Relaxed structures: CuSn3O4

Sheets with different numbers of (001) layers were taken from layered CuSn3O4, stacked as in the bulk. Indices refer to the conventional cell of the ordered crystal (Pmm2). Each sheet stands free in vacuum, and its atoms and in-plane lattice relaxed.

CuSn3O4 (Pmm2), relaxed in PBE+D3(BJ):
{"group": "Pmm2", "cell": {"a": 3.941, "b": 7.424, "c": 4.692}, "sites": [["Cu", "1a", 0, 0, 0.0875], ["O", "1c", 0.5, 0, 0.0333], ["O", "1d", 0.5, 0.5, 0.038], ["O", "2g", 0, 0.2537, 0.0078], ["Sn", "1b", 0, 0.5, 0.2756], ["Sn", "2h", 0.5, 0.2543, 0.775]]}

A sheet of CuSn3O4 (Pmm2), 1 layer, relaxed in PBE+D3(BJ):
8
Lattice="7.3551 0 0 0 3.9508 0 0 0 15.3487" pbc="T T F"
Sn 3.678 0 6.417
Cu 0 0 7.462
O 3.678 1.975 7.521
O 0 1.975 7.7
O 1.881 0 7.754
O 5.474 0 7.754
Sn 1.92 1.975 8.867
Sn 5.435 1.975 8.867

A sheet of CuSn3O4 (Pmm2), 1 layer, relaxed in r2SCAN+rVV10:
8
Lattice="7.2596 0 0 0 3.8892 0 0 0 15.3487" pbc="T T F"
Sn 3.63 0 6.438
Cu 0 0 7.461
O 3.63 1.945 7.538
O 0 1.945 7.688
O 1.863 0 7.754
O 5.396 0 7.754
Sn 1.891 1.945 8.856
Sn 5.369 1.945 8.856

A sheet of CuSn3O4 (Pmm2), 2 layers, relaxed in PBE+D3(BJ):
16
Lattice="7.3853 0 0 0 3.957 0 0 0 20.0391" pbc="T T F"
Sn 3.693 0 6.424
Cu 0 0 7.432
O 3.693 1.978 7.526
O 1.886 0 7.734
O 5.499 0 7.734
O 0 1.978 7.673
Sn 1.914 1.978 8.83
Sn 5.471 1.978 8.83
Sn 3.693 0 11.202
Cu 0 0 12.096
O 3.693 1.978 12.297
O 0 1.978 12.352
O 1.884 0 12.47
O 5.502 0 12.47
Sn 1.882 1.978 13.57
Sn 5.503 1.978 13.57

A sheet of CuSn3O4 (Pmm2), 2 layers, relaxed in r2SCAN+rVV10:
16
Lattice="7.2902 0 0 0 3.899 0 0 0 20.0391" pbc="T T F"
Sn 3.645 0 6.45
Cu 0 0 7.399
O 0 1.949 7.625
O 3.645 1.949 7.559
O 1.869 0 7.732
O 5.421 0 7.732
Sn 1.869 1.949 8.811
Sn 5.421 1.949 8.811
Sn 3.645 0 11.218
Cu 0 0 12.118
O 3.645 1.949 12.292
O 0 1.949 12.379
O 1.871 0 12.474
O 5.419 0 12.474
Sn 1.867 1.949 13.568
Sn 5.424 1.949 13.568

A sheet of CuSn3O4 (Pmm2), 3 layers, relaxed in PBE+D3(BJ):
24
Lattice="7.395 0 0 0 3.9538 0 0 0 24.7295" pbc="T T F"
Sn 3.698 0 6.421
Cu 0 0 7.439
O 3.698 1.977 7.523
O 1.889 0 7.733
O 5.506 0 7.733
O 0 1.977 7.685
Sn 1.92 1.977 8.828
Sn 5.476 1.977 8.828
Sn 3.698 0 11.189
Cu 0 0 12.065
O 0 1.977 12.325
O 3.698 1.977 12.29
O 1.883 0 12.446
O 5.512 0 12.446
Sn 1.883 1.977 13.536
Sn 5.512 1.977 13.536
Sn 3.698 0 15.893
Cu 0 0 16.793
O 0 1.977 17.05
O 3.698 1.977 16.99
O 1.885 0 17.161
O 5.51 0 17.161
Sn 1.887 1.977 18.265
Sn 5.508 1.977 18.265

A sheet of CuSn3O4 (Pmm2), 3 layers, relaxed in r2SCAN+rVV10:
24
Lattice="7.3021 0 0 0 3.8984 0 0 0 24.7295" pbc="T T F"
Sn 3.651 0 6.431
Cu 0 0 7.391
O 3.651 1.949 7.54
O 0 1.949 7.62
O 1.873 0 7.716
O 5.429 0 7.716
Sn 1.875 1.949 8.794
Sn 5.427 1.949 8.794
Sn 3.651 0 11.206
Cu 0 0 12.056
O 0 1.949 12.318
O 3.651 1.949 12.301
O 1.87 0 12.447
O 5.432 0 12.447
Sn 1.853 1.949 13.522
Sn 5.449 1.949 13.522
Sn 3.651 0 15.927
Cu 0 0 16.834
O 3.651 1.949 17.003
O 0 1.949 17.094
O 1.873 0 17.183
O 5.429 0 17.183
Sn 1.872 1.949 18.278
Sn 5.431 1.949 18.278
